Relaxed structures: CrTiCN

Biaxial strain was applied to CrTiCN in the (001) plane. Positive strain is tensile. Indices refer to the conventional cell of the ordered crystal (Cm). On the hexagonal axes of the simpler crystal in which C and N aren't told apart, (001) is of the type {0001}. The atoms and the rest of the lattice relaxed, so that the only stress is the imposed one.

CrTiCN (Cm), -2.4% biaxial strain in the (001) plane, spin-polarized, relaxed in PBEsol (Quantum ESPRESSO):
{"group": "Pm", "cell": {"a": 4.94, "b": 2.919, "c": 5.094, "beta": 109.22}, "sites": [["C", "1a", 0.2551, 0, 0.7621], ["C", "1b", 0.7551, 0.5, 0.7623], ["Cr", "1a", 0.9947, 0, 0.9891], ["Cr", "1b", 0.4943, 0.5, 0.9891], ["N", "1a", 0.7488, 0, 0.2464], ["N", "1b", 0.2488, 0.5, 0.2465], ["Ti", "1a", 0.5016, 0, 0.5023], ["Ti", "1b", 0.0016, 0.5, 0.5022]]}

CrTiCN (Cm), -1.2% biaxial strain in the (001) plane, spin-polarized, relaxed in PBEsol (Quantum ESPRESSO):
{"group": "Pm", "cell": {"a": 5.001, "b": 2.955, "c": 5.067, "beta": 109.61}, "sites": [["C", "1a", 0.255, 0, 0.7618], ["C", "1b", 0.7551, 0.5, 0.762], ["Cr", "1a", 0.9953, 0, 0.9897], ["Cr", "1b", 0.4949, 0.5, 0.9897], ["N", "1a", 0.7487, 0, 0.2464], ["N", "1b", 0.2488, 0.5, 0.2464], ["Ti", "1a", 0.5011, 0, 0.5021], ["Ti", "1b", 0.0011, 0.5, 0.5019]]}

CrTiCN (Cm), +1.2% biaxial strain in the (001) plane, spin-polarized, relaxed in PBEsol (Quantum ESPRESSO):
{"group": "Cm", "cell": {"a": 5.122, "b": 3.027, "c": 5.02, "beta": 110.34}, "sites": [["C", "2a", 0.2548, 0, 0.7613], ["Cr", "2a", 0.4958, 0.5, 0.9908], ["N", "2a", 0.2489, 0.5, 0.2463], ["Ti", "2a", 0.0004, 0.5, 0.5016]]}

CrTiCN (Cm), +2.4% biaxial strain in the (001) plane, spin-polarized, relaxed in PBEsol (Quantum ESPRESSO):
{"group": "Cm", "cell": {"a": 5.183, "b": 3.062, "c": 4.997, "beta": 110.69}, "sites": [["C", "2a", 0.2453, 0.5, 0.239], ["Cr", "2a", 0.0039, 0, 0.0087], ["N", "2a", 0.2511, 0, 0.7537], ["Ti", "2a", 0.4997, 0, 0.4987]]}

CrTiCN (Cm), +2.4% biaxial strain in the (001) plane, other dimensions held, spin-polarized, relaxed in PBEsol (Quantum ESPRESSO):
{"group": "Cm", "cell": {"a": 5.183, "b": 3.062, "c": 5.057, "beta": 110.42}, "sites": [["C", "2a", 0.2547, 0, 0.7608], ["Cr", "2a", 0.4955, 0.5, 0.9904], ["N", "2a", 0.2494, 0.5, 0.2473], ["Ti", "2a", 0.0005, 0.5, 0.5016]]}
